Relaxed structures: Fe3CoN4

Biaxial strain was applied to Fe3CoN4 in the (001) plane. Positive strain is tensile. The atoms and the rest of the lattice relaxed, so that the only stress is the imposed one.

Fe3CoN4 (P-43m), relaxed in OFR2 (VASP):
{"group": "P-43m", "cell": {"a": 4.202}, "sites": [["Co", "1b", 0.5, 0.5, 0.5], ["Fe", "3d", 0, 0, 0.5], ["N", "4e", 0.2467, 0.2467, 0.7533]]}

Fe3CoN4 (P-43m), +0.5% biaxial strain in the (001) plane, relaxed in r2SCAN (VASP):
{"group": "P-42m", "cell": {"a": 4.23, "c": 4.182}, "sites": [["Co", "1d", 0.5, 0.5, 0], ["Fe", "1a", 0, 0, 0], ["Fe", "2f", 0, 0.5, 0.5], ["N", "4n", 0.2463, 0.2463, 0.2536]]}

Fe3CoN4 (P-43m), +0.5% biaxial strain in the (001) plane, relaxed in PBEsol (VASP):
{"group": "P-42m", "cell": {"a": 4.209, "c": 4.159}, "sites": [["Co", "1d", 0.5, 0.5, 0], ["Fe", "1a", 0, 0, 0], ["Fe", "2f", 0, 0.5, 0.5], ["N", "4n", 0.2467, 0.2467, 0.2532]]}

Fe3CoN4 (P-43m), +0.5% biaxial strain in the (001) plane, relaxed in OFR2 (VASP):
{"group": "P-42m", "cell": {"a": 4.223, "c": 4.174}, "sites": [["Co", "1d", 0.5, 0.5, 0], ["Fe", "1a", 0, 0, 0], ["Fe", "2f", 0, 0.5, 0.5], ["N", "4n", 0.2466, 0.2466, 0.2533]]}

Fe3CoN4 (P-43m), +1% biaxial strain in the (001) plane, relaxed in r2SCAN (VASP):
{"group": "P-42m", "cell": {"a": 4.251, "c": 4.155}, "sites": [["Co", "1d", 0.5, 0.5, 0], ["Fe", "1a", 0, 0, 0], ["Fe", "2f", 0, 0.5, 0.5], ["N", "4n", 0.2462, 0.2462, 0.2535]]}

Fe3CoN4 (P-43m), +1% biaxial strain in the (001) plane, relaxed in PBEsol (VASP):
{"group": "P-42m", "cell": {"a": 4.23, "c": 4.131}, "sites": [["Co", "1d", 0.5, 0.5, 0], ["Fe", "1a", 0, 0, 0], ["Fe", "2f", 0, 0.5, 0.5], ["N", "4n", 0.2467, 0.2467, 0.2531]]}

Fe3CoN4 (P-43m), +1% biaxial strain in the (001) plane, relaxed in OFR2 (VASP):
{"group": "P-42m", "cell": {"a": 4.244, "c": 4.147}, "sites": [["Co", "1d", 0.5, 0.5, 0], ["Fe", "1a", 0, 0, 0], ["Fe", "2f", 0, 0.5, 0.5], ["N", "4n", 0.2466, 0.2466, 0.2532]]}

Fe3CoN4 (P-43m), +1.5% biaxial strain in the (001) plane, relaxed in r2SCAN (VASP):
{"group": "P-42m", "cell": {"a": 4.272, "c": 4.128}, "sites": [["Co", "1d", 0.5, 0.5, 0], ["Fe", "1a", 0, 0, 0], ["Fe", "2f", 0, 0.5, 0.5], ["N", "4n", 0.2462, 0.2462, 0.2534]]}

Fe3CoN4 (P-43m), +1.5% biaxial strain in the (001) plane, relaxed in PBEsol (VASP):
{"group": "P-42m", "cell": {"a": 4.251, "c": 4.103}, "sites": [["Co", "1d", 0.5, 0.5, 0], ["Fe", "1a", 0, 0, 0], ["Fe", "2f", 0, 0.5, 0.5], ["N", "4n", 0.2466, 0.2466, 0.2531]]}

Fe3CoN4 (P-43m), +1.5% biaxial strain in the (001) plane, relaxed in OFR2 (VASP):
{"group": "P-42m", "cell": {"a": 4.265, "c": 4.119}, "sites": [["Co", "1d", 0.5, 0.5, 0], ["Fe", "1a", 0, 0, 0], ["Fe", "2f", 0, 0.5, 0.5], ["N", "4n", 0.2465, 0.2465, 0.2532]]}

Fe3CoN4 (P-43m), +1.5% biaxial strain in the (001) plane, other dimensions held, relaxed in r2SCAN (VASP):
{"group": "P-42m", "cell": {"a": 4.272, "c": 4.209}, "sites": [["Co", "1d", 0.5, 0.5, 0], ["Fe", "1a", 0, 0, 0], ["Fe", "2f", 0, 0.5, 0.5], ["N", "4n", 0.246, 0.246, 0.2538]]}

Fe3CoN4 (P-43m), +1.5% biaxial strain in the (001) plane, other dimensions held, relaxed in PBEsol (VASP):
{"group": "P-42m", "cell": {"a": 4.251, "c": 4.188}, "sites": [["Co", "1d", 0.5, 0.5, 0], ["Fe", "1a", 0, 0, 0], ["Fe", "2f", 0, 0.5, 0.5], ["N", "4n", 0.2464, 0.2464, 0.2534]]}

Fe3CoN4 (P-43m), +1.5% biaxial strain in the (001) plane, other dimensions held, relaxed in OFR2 (VASP):
{"group": "P-42m", "cell": {"a": 4.265, "c": 4.202}, "sites": [["Co", "1d", 0.5, 0.5, 0], ["Fe", "1a", 0, 0, 0], ["Fe", "2f", 0, 0.5, 0.5], ["N", "4n", 0.2463, 0.2463, 0.2535]]}
